Crystal record: Al2InGaAs2Sb2 (Pmm2)

Al2InGaAs2Sb2 was modelled from In3GaAs2Sb2 (Pmm2; itself made from InAs by substitution) by replacing 66.7% of the In by Al in an ordered pattern.

We optimised the atoms and lattice with plane-wave PBEsol in VASP, keeping the symmetry. We then ran PBE+D3(BJ) (GPAW) on the result. For comparison we relaxed it with the machine-learned potential PET-MAD-S 1.6.

Computing times, on virtual CPUs of a shared server
Method | k-points | One run
PBEsol (VASP) | 6×3×4 | not given
PBE+D3(BJ) (GPAW) | 6×3×4 | 4.2 min on 2 CPUs
PET-MAD-S 1.6 | n/a | under 1 s on 1 CPU
One run is the wall time to compute the 8-atom cell from scratch, at fixed geometry with those k-points, plus any analysis of its bands, orbitals and charges, which differs between methods.

The hardness isn't simulated, but is estimated as 0.151 times the shear modulus, by Teter's empirical rule. In tests on known covalent crystals, that was typically within 20% of the measured hardness, and at times 50% off. It leaves out the hardening of real samples by alloying, dopants and other defects.

The crystal is orthorhombic, Pmm2 (No. 25), with a = 4.261 Å, b = 8.499 Å, c = 5.990 Å. Its sites are Ga 1a (0, 0, 0.734); As 1d (1/2, 1/2, 0.473), 1c (1/2, 0, 0.507); In 1b (0, 1/2, 0.732); Al 2h (1/2, 0.243, 0.269); Sb 2g (0, 0.239, 0.008).

Property | Method and value
Band gap (eV) | PBEsol gives 0.17, PBE+D3(BJ) gives 0.27
Formation energy (eV/atom) | PBEsol gives −0.183, PET-MAD-S 1.6 gives −0.339
Volume per atom (Å³) | PBEsol gives 27.12, PET-MAD-S 1.6 gives 27.29
Bulk modulus (GPa) | PBEsol gives 57, PET-MAD-S 1.6 gives 55
Vickers hardness estimate (GPa) | PBEsol gives 4.6, PET-MAD-S 1.6 gives 4.5
Shear modulus (GPa) | PBEsol gives 31, PET-MAD-S 1.6 gives 30

The PBEsol gap is so narrow that the bands may be crossed or inverted.

At 0 K, PBEsol finds no imaginary vibration at the zone centre. Its PBEsol energy of mixing from In3GaAs2Sb2 and Al3GaAs2Sb2 in the Pmm2 structure is +5 meV/atom.